Relaxed structures: Ge2SeTe

Sheets with different numbers of (001) layers were taken from layered Ge2SeTe, stacked as in the bulk. Indices refer to the conventional cell of the ordered crystal (P21/m). Each sheet stands free in vacuum, and its atoms and in-plane lattice relaxed.

A sheet of Ge2SeTe (P21/m), 1 layer, relaxed in rev-vdW-DF2 (VASP):
8
Lattice="4.086 0 0 0 4.2877 0 0 0 21.7617" pbc="T T F"
Se 3.064 1.042 6.494
Ge 1.021 3.6 6.581
Ge 3.064 1.254 9.057
Te 1.021 3.228 9.345
Te 3.064 1.06 12.417
Ge 1.021 3.034 12.705
Ge 3.064 0.688 15.181
Se 1.021 3.246 15.268

A sheet of Ge2SeTe (P21/m), 2 layers, relaxed in rev-vdW-DF2 (VASP) (doubtful: the cells may differ in a second way, such as a distortion that only some of them made, so their differences needn't come from the stated change):
16
Lattice="4.0912 0 0 0 4.2528 0 0 0 33.4636" pbc="T T F"
Se 3.068 0.407 6.462
Ge 1.023 2.94 6.528
Ge 3.068 0.604 9.042
Te 1.023 2.577 9.299
Te 3.068 0.442 12.324
Ge 1.023 2.437 12.573
Ge 3.068 0.121 15.167
Se 1.023 2.605 15.21
Se 3.068 0.153 18.254
Ge 1.023 2.637 18.297
Ge 3.068 0.322 20.89
Te 1.023 2.316 21.14
Te 3.068 0.182 24.165
Ge 1.023 2.154 24.422
Ge 3.068 4.071 26.936
Se 1.023 2.351 27.002
